Relaxed structures: Zr2TiMoC4

One point defect at a time was put into Zr2TiMoC4: Mo-on-Ti antisite; Zr vacancy (site 2 of 2); C interstitial. The perfect cell has 32 atoms. Its lattice was held, and the atoms relaxed.

Zr2TiMoC4 (R3m), relaxed in r2SCAN (our DFT code):
{"group": "R3m", "cell": {"a": 3.202, "c": 31.287}, "sites": [["C", "3a", 0, 0, 0.2499], ["C", "3a", 0, 0, 0.5052], ["C", "3a", 0, 0, 0.7497], ["C", "3a", 0, 0, 0.9944], ["Mo", "3a", 0, 0, 0.6221], ["Ti", "3a", 0, 0, 0.878], ["Zr", "3a", 0, 0, 0.1281], ["Zr", "3a", 0, 0, 0.3726]]}

Zr2TiMoC4 (R3m), relaxed in PBEsol (our DFT code):
{"group": "R3m", "cell": {"a": 3.176, "c": 31.056}, "sites": [["C", "3a", 0, 0, 0.2499], ["C", "3a", 0, 0, 0.5054], ["C", "3a", 0, 0, 0.7498], ["C", "3a", 0, 0, 0.9943], ["Mo", "3a", 0, 0, 0.622], ["Ti", "3a", 0, 0, 0.8779], ["Zr", "3a", 0, 0, 0.1281], ["Zr", "3a", 0, 0, 0.3726]]}

Zr2TiMoC4 (R3m), relaxed in BEEF-vdW (VASP):
{"group": "R3m", "cell": {"a": 3.207, "c": 31.331}, "sites": [["C", "3a", 0, 0, 0.0055], ["C", "3a", 0, 0, 0.2502], ["C", "3a", 0, 0, 0.4947], ["C", "3a", 0, 0, 0.7502], ["Mo", "3a", 0, 0, 0.3779], ["Ti", "3a", 0, 0, 0.1221], ["Zr", "3a", 0, 0, 0.6273], ["Zr", "3a", 0, 0, 0.872]]}

A neutral Mo-on-Ti antisite in Zr2TiMoC4 (R3m), 32-atom cell, relaxed in r2SCAN (our DFT code):
{"group": "R3m", "cell": {"a": 6.404, "c": 31.287}, "sites": [["C", "3a", 0, 0, 0.0069], ["C", "3a", 0, 0, 0.2499], ["C", "3a", 0, 0, 0.4947], ["C", "3a", 0, 0, 0.7532], ["C", "9b", 0.0002, 0.5001, 0.4946], ["C", "9b", 0.1672, 0.3344, 0.5835], ["C", "9b", 0.1682, 0.3363, 0.0828], ["C", "9b", 0.1688, 0.3376, 0.3382], ["Mo", "3a", 0, 0, 0.1166], ["Mo", "3a", 0, 0, 0.3819], ["Mo", "9b", 0.0287, 0.5143, 0.3774], ["Ti", "9b", 0.1702, 0.3405, 0.456], ["Zr", "3a", 0, 0, 0.6254], ["Zr", "3a", 0, 0, 0.8729], ["Zr", "9b", 0.0005, 0.5003, 0.6285], ["Zr", "9b", 0.0013, 0.5006, 0.8717]]}

A neutral Mo-on-Ti antisite in Zr2TiMoC4 (R3m), 32-atom cell, relaxed in PBEsol (our DFT code):
{"group": "R3m", "cell": {"a": 6.351, "c": 31.056}, "sites": [["C", "3a", 0, 0, 0.0074], ["C", "3a", 0, 0, 0.2499], ["C", "3a", 0, 0, 0.4943], ["C", "3a", 0, 0, 0.7531], ["C", "9b", 0.1672, 0.3344, 0.5835], ["C", "9b", 0.1674, 0.3347, 0.8277], ["C", "9b", 0.1679, 0.3358, 0.0827], ["C", "9b", 0.168, 0.3361, 0.3383], ["Mo", "3a", 0, 0, 0.1182], ["Mo", "3a", 0, 0, 0.3808], ["Mo", "9b", 0.025, 0.5125, 0.3777], ["Ti", "9b", 0.1694, 0.3387, 0.4557], ["Zr", "3a", 0, 0, 0.626], ["Zr", "3a", 0, 0, 0.8725], ["Zr", "9b", 0.0005, 0.5003, 0.6284], ["Zr", "9b", 0.0007, 0.5004, 0.8718]]}

A neutral Mo-on-Ti antisite in Zr2TiMoC4 (R3m), 32-atom cell, relaxed in BEEF-vdW (VASP):
{"group": "R3m", "cell": {"a": 6.415, "c": 31.331}, "sites": [["C", "3a", 0, 0, 0.2467], ["C", "3a", 0, 0, 0.5054], ["C", "3a", 0, 0, 0.7501], ["C", "3a", 0, 0, 0.993], ["C", "9b", 0.0002, 0.5001, 0.5054], ["C", "9b", 0.0011, 0.5005, 0.7498], ["C", "9b", 0.0031, 0.5015, 0.2505], ["C", "9b", 0.0037, 0.5018, 0.9952], ["Mo", "3a", 0, 0, 0.6184], ["Mo", "3a", 0, 0, 0.8828], ["Mo", "9b", 0.1803, 0.3606, 0.9559], ["Ti", "9b", 0.0065, 0.5033, 0.8774], ["Zr", "3a", 0, 0, 0.1272], ["Zr", "3a", 0, 0, 0.3744], ["Zr", "9b", 0.1669, 0.3339, 0.7049], ["Zr", "9b", 0.1672, 0.3344, 0.4616]]}

A neutral Zr vacancy (site 2 of 2) in Zr2TiMoC4 (R3m), 32-atom cell, relaxed in r2SCAN (our DFT code):
{"group": "R3m", "cell": {"a": 6.404, "c": 31.287}, "sites": [["C", "3a", 0, 0, 0.0048], ["C", "3a", 0, 0, 0.251], ["C", "3a", 0, 0, 0.4957], ["C", "3a", 0, 0, 0.7495], ["C", "9b", 0.1668, 0.3336, 0.8271], ["C", "9b", 0.1691, 0.3383, 0.0834], ["C", "9b", 0.1694, 0.3388, 0.3398], ["C", "9b", 0.1719, 0.3437, 0.5816], ["Mo", "3a", 0, 0, 0.3826], ["Mo", "9b", 0.0197, 0.5098, 0.3753], ["Ti", "3a", 0, 0, 0.1208], ["Ti", "9b", 0.1668, 0.3336, 0.4566], ["Zr", "3a", 0, 0, 0.8722], ["Zr", "9b", 0.0031, 0.5015, 0.6272], ["Zr", "9b", 0.1682, 0.3363, 0.2076]]}

A neutral Zr vacancy (site 2 of 2) in Zr2TiMoC4 (R3m), 32-atom cell, relaxed in PBEsol (our DFT code):
{"group": "R3m", "cell": {"a": 6.351, "c": 31.056}, "sites": [["C", "3a", 0, 0, 0.0051], ["C", "3a", 0, 0, 0.2508], ["C", "3a", 0, 0, 0.4952], ["C", "3a", 0, 0, 0.7499], ["C", "9b", 0.1669, 0.3337, 0.8273], ["C", "9b", 0.1679, 0.3359, 0.0834], ["C", "9b", 0.169, 0.3381, 0.3397], ["C", "9b", 0.171, 0.3421, 0.5819], ["Mo", "3a", 0, 0, 0.3811], ["Mo", "9b", 0.0142, 0.5071, 0.3761], ["Ti", "3a", 0, 0, 0.1212], ["Ti", "9b", 0.0003, 0.5002, 0.1229], ["Zr", "3a", 0, 0, 0.872], ["Zr", "9b", 0.0024, 0.5012, 0.6274], ["Zr", "9b", 0.1678, 0.3357, 0.2073]]}

A neutral Zr vacancy (site 2 of 2) in Zr2TiMoC4 (R3m), 32-atom cell, relaxed in BEEF-vdW (VASP):
{"group": "R3m", "cell": {"a": 6.415, "c": 31.331}, "sites": [["C", "3a", 0, 0, 0.0045], ["C", "3a", 0, 0, 0.2491], ["C", "3a", 0, 0, 0.4951], ["C", "3a", 0, 0, 0.7501], ["C", "9b", 0.0002, 0.5001, 0.0061], ["C", "9b", 0.0043, 0.5021, 0.7499], ["C", "9b", 0.0068, 0.5034, 0.4939], ["C", "9b", 0.0086, 0.5043, 0.2514], ["Mo", "3a", 0, 0, 0.1177], ["Mo", "9b", 0.1758, 0.3517, 0.4578], ["Ti", "3a", 0, 0, 0.3792], ["Ti", "9b", 0.0002, 0.5001, 0.3768], ["Zr", "3a", 0, 0, 0.6278], ["Zr", "9b", 0.0026, 0.5013, 0.6259], ["Zr", "9b", 0.168, 0.3361, 0.2061]]}

A neutral C interstitial in Zr2TiMoC4 (R3m), 32-atom cell, relaxed in r2SCAN (our DFT code):
{"group": "R3m", "cell": {"a": 6.404, "c": 31.287}, "sites": [["C", "3a", 0, 0, 0.0017], ["C", "3a", 0, 0, 0.248], ["C", "3a", 0, 0, 0.4906], ["C", "3a", 0, 0, 0.5786], ["C", "3a", 0, 0, 0.7467], ["C", "9b", 0.0012, 0.5006, 0.7507], ["C", "9b", 0.0047, 0.5023, 0.4936], ["C", "9b", 0.0182, 0.5091, 0.0073], ["C", "9b", 0.0487, 0.5244, 0.2514], ["Mo", "3a", 0, 0, 0.375], ["Mo", "9b", 0.1854, 0.3709, 0.7125], ["Ti", "3a", 0, 0, 0.1217], ["Ti", "9b", 0.0026, 0.5013, 0.1191], ["Zr", "3a", 0, 0, 0.6452], ["Zr", "3a", 0, 0, 0.8672], ["Zr", "9b", 0.0032, 0.5016, 0.8677], ["Zr", "9b", 0.168, 0.3361, 0.9598]]}

A neutral C interstitial in Zr2TiMoC4 (R3m), 32-atom cell, relaxed in PBEsol (our DFT code):
{"group": "R3m", "cell": {"a": 6.351, "c": 31.056}, "sites": [["C", "3a", 0, 0, 0.002], ["C", "3a", 0, 0, 0.2479], ["C", "3a", 0, 0, 0.4904], ["C", "3a", 0, 0, 0.5777], ["C", "3a", 0, 0, 0.7465], ["C", "9b", 0.0006, 0.5003, 0.7507], ["C", "9b", 0.0054, 0.5027, 0.4933], ["C", "9b", 0.0162, 0.5081, 0.0076], ["C", "9b", 0.0488, 0.5244, 0.2512], ["Mo", "3a", 0, 0, 0.3757], ["Mo", "9b", 0.1838, 0.3676, 0.7124], ["Ti", "3a", 0, 0, 0.1217], ["Ti", "9b", 0.0015, 0.5008, 0.1195], ["Zr", "3a", 0, 0, 0.6444], ["Zr", "3a", 0, 0, 0.8684], ["Zr", "9b", 0.0043, 0.5022, 0.8676], ["Zr", "9b", 0.168, 0.3359, 0.9599]]}

A neutral C interstitial in Zr2TiMoC4 (R3m), 32-atom cell, relaxed in BEEF-vdW (VASP):
{"group": "R3m", "cell": {"a": 6.415, "c": 31.331}, "sites": [["C", "3a", 0, 0, 0.0094], ["C", "3a", 0, 0, 0.252], ["C", "3a", 0, 0, 0.4982], ["C", "3a", 0, 0, 0.7534], ["C", "3a", 0, 0, 0.9217], ["C", "9b", 0.1672, 0.3344, 0.0826], ["C", "9b", 0.1693, 0.3385, 0.3399], ["C", "9b", 0.1754, 0.3509, 0.826], ["C", "9b", 0.1913, 0.3826, 0.582], ["Mo", "3a", 0, 0, 0.1249], ["Mo", "9b", 0.0362, 0.5181, 0.1208], ["Ti", "3a", 0, 0, 0.3782], ["Ti", "9b", 0.1677, 0.3354, 0.714], ["Zr", "3a", 0, 0, 0.6322], ["Zr", "3a", 0, 0, 0.855], ["Zr", "9b", 0.0027, 0.5013, 0.8736], ["Zr", "9b", 0.1686, 0.3373, 0.9658]]}
